Computed properties of Ni4Ga3Ge (R3)

Ni4Ga3Ge was modelled from Co4Ga3Ge (R3) by replacing Co by Ni.

We optimised the atoms and lattice with plane-wave PBEsol in our DFT code, keeping the symmetry. We then ran the hybrid HSE06 (our DFT code) on the result. For comparison we relaxed it with the machine-learned potential MACE-MPA-0 and r2SCAN (GPAW).

Computing times, on virtual CPUs of a shared AMD EPYC server
Method | k-points | One run
PBEsol (our DFT code) | 9×9×9 | 74 s on 1 CPU
r2SCAN (GPAW) | 9×9×9 | not given
HSE06 (our DFT code) | 7×7×7 | 75 s on 6 CPUs
MACE-MPA-0 | n/a | under 1 s on 1 CPU
One run is the wall time to compute the 8-atom cell from scratch, at fixed geometry with those k-points, plus any analysis of its bands, orbitals and charges, which differs between methods.

The properties listed below are for a state with no moment on Ni. HSE06 tends to make a metal's bands too wide and its moments too large, so a GGA is often nearer to measurement. The density of states is a broadened average over interpolated bands, and can be 20% or more from the value at the Fermi level itself.

data_Ni4Ga3Ge
_symmetry_space_group_name_H-M 'R3'
_symmetry_Int_Tables_number 146
_cell_length_a 6.542
_cell_length_b 6.542
_cell_length_c 7.897
_cell_angle_alpha 90
_cell_angle_beta 90
_cell_angle_gamma 120
loop_
_atom_site_label
_atom_site_fract_x
_atom_site_fract_y
_atom_site_fract_z
Ni1 0 0 0.0017
Ni2 0.0708 0.4303 0.1517
Ga1 0.2669 0.2242 0.2487
Ge1 0 0 0.7056

At 0 K, MACE-MPA-0 finds no imaginary vibration in a supercell of 64 atoms.

Method | Formation energy (eV/atom) | Volume per atom (Å³) | Bulk modulus (GPa) | Density of states at E_F (states/eV per atom)
PBEsol | −0.432 | 12.20 | n/a | 0.25
HSE06 | n/a | n/a | n/a | 0.18
MACE-MPA-0 | −0.381 | 12.71 | 150 | n/a
r2SCAN | −0.370 | 12.30 | n/a | 0.24

It has no band gap in PBEsol. It has none in HSE06 either.